Tetragonal CsFeBr4 from first principles

CsFeBr4 was modelled from RbFeF4 (P4/mmm) by replacing F by Br, then replacing Rb by Cs.

Structure relaxed by r2SCAN in our DFT code. Also run on that structure: the hybrid HSE06 (VASP).

Computing times, on virtual CPUs of a shared Intel Xeon (Granite Rapids) server
Method | k-points | One run
r2SCAN (our DFT code) | 4×4×4 | 99 s on 6 CPUs
r2SCAN (VASP) | 4×4×4 | not given
r2SCAN+rVV10 (our DFT code) | 4×4×4 | 4.4 min on 2 CPUs
HSE06 (VASP) | 2×2×2 | not given
One run is the wall time to compute the 12-atom cell from scratch, at fixed geometry with those k-points, plus any analysis of its bands, orbitals and charges, which differs between methods.

A machine-learned potential finds that this structure, once disturbed, distorts and gains at least 178 meV per atom. The formation energy's elemental references include the Br2 molecule. Bulk CsFeBr4 was computed with one antiparallel order, which can lower its symmetry. At its relaxed geometry under PBEsol, the parallel order ends about 235 meV per magnetic atom higher, and no other order was tried.

The crystal is tetragonal (P4/mmm). Its 12-atom cell in JSON:
{"lattice_angstrom": [[0.0, -7.2305, 0.0], [-7.2305, 0.0, 0.0], [-3.6153, -3.6153, -8.296]], "species": ["Br", "Br", "Br", "Br", "Br", "Br", "Br", "Br", "Fe", "Fe", "Cs", "Cs"], "fractional": [[0.8993, 0.3993, 0.2014], [0.6007, 0.1007, 0.7986], [0.0, 0.0, 0.5], [0.0, 0.5, 0.5], [0.3993, 0.8993, 0.2014], [0.1007, 0.6007, 0.7986], [0.5, 0.5, 0.5], [0.5, 0.0, 0.5], [0.75, 0.25, 0.5], [0.25, 0.75, 0.5], [0.0, 0.0, 0.0], [0.5, 0.5, 0.0]]}

Band gap (eV): r2SCAN gives 0.89, HSE06 gives 1.73
Formation energy (eV/atom): r2SCAN gives −1.214
Volume per atom (Å³): r2SCAN gives 36.14

In r2SCAN the gap is direct; the valence edge is mainly Br p; the conduction edge is mainly Fe d. PBEsol in our DFT code disagrees on the band gap, giving 0.28 eV. The machine-learned potential SevenNet-l3i5 disagrees on the formation energy, giving −0.883 eV/atom.

At 0 K, the machine-learned potential SevenNet-l3i5 finds it unstable, with imaginary vibration at the zone centre (down to 136i cm⁻¹).